Relaxed structures: TiVO4

A uniaxial stress strained TiVO4 along [110]. Positive strain is tensile. The atoms and the rest of the lattice relaxed, so that the only stress is the imposed one.

TiVO4 (P-421m), -3% uniaxial strain along [110], spin-polarized, relaxed in PBEsol:
{"group": "Cmm2", "cell": {"a": 6.253, "b": 6.459, "c": 5.864}, "sites": [["O", "4d", 0.1967, 0.5, 0.8649], ["O", "4d", 0.2, 0.5, 0.3732], ["O", "4e", 0, 0.1968, 0.1282], ["O", "4e", 0, 0.2015, 0.6105], ["Ti", "2a", 0, 0, 0.8984], ["Ti", "2b", 0, 0.5, 0.1263], ["V", "2a", 0, 0, 0.3995], ["V", "2b", 0, 0.5, 0.622]]}

TiVO4 (P-421m), -1.5% uniaxial strain along [110], spin-polarized, relaxed in PBEsol:
{"group": "Cmm2", "cell": {"a": 6.35, "b": 6.451, "c": 5.808}, "sites": [["O", "4d", 0.1965, 0.5, 0.8669], ["O", "4d", 0.1998, 0.5, 0.377], ["O", "4e", 0, 0.1963, 0.1282], ["O", "4e", 0, 0.2007, 0.6128], ["Ti", "2a", 0, 0, 0.8899], ["Ti", "2b", 0, 0.5, 0.1262], ["V", "2a", 0, 0, 0.3919], ["V", "2b", 0, 0.5, 0.6223]]}

TiVO4 (P-421m), +1.5% uniaxial strain along [110], spin-polarized, relaxed in PBEsol:
{"group": "Cmm2", "cell": {"a": 6.442, "b": 6.543, "c": 5.748}, "sites": [["O", "4d", 0.1963, 0, 0.8675], ["O", "4d", 0.1997, 0, 0.3775], ["O", "4e", 0, 0.2997, 0.6127], ["O", "4e", 0, 0.3041, 0.1278], ["Ti", "2a", 0, 0, 0.1259], ["Ti", "2b", 0, 0.5, 0.8897], ["V", "2a", 0, 0, 0.6222], ["V", "2b", 0, 0.5, 0.3913]]}

TiVO4 (P-421m), +3% uniaxial strain along [110], spin-polarized, relaxed in PBEsol:
{"group": "Cmm2", "cell": {"a": 6.436, "b": 6.64, "c": 5.739}, "sites": [["O", "4d", 0.1965, 0, 0.8665], ["O", "4d", 0.2, 0, 0.375], ["O", "4e", 0, 0.2998, 0.61], ["O", "4e", 0, 0.3041, 0.1268], ["Ti", "2a", 0, 0, 0.1263], ["Ti", "2b", 0, 0.5, 0.897], ["V", "2a", 0, 0, 0.6224], ["V", "2b", 0, 0.5, 0.3977]]}

TiVO4 (P-421m), +3% uniaxial strain along [110], other dimensions held, spin-polarized, relaxed in PBEsol:
{"group": "Cmm2", "cell": {"a": 6.446, "b": 6.64, "c": 5.764}, "sites": [["O", "4d", 0.1964, 0, 0.8663], ["O", "4d", 0.1999, 0, 0.3742], ["O", "4e", 0, 0.2998, 0.609], ["O", "4e", 0, 0.3044, 0.1265], ["Ti", "2a", 0, 0, 0.1271], ["Ti", "2b", 0, 0.5, 0.8988], ["V", "2a", 0, 0, 0.623], ["V", "2b", 0, 0.5, 0.3992]]}
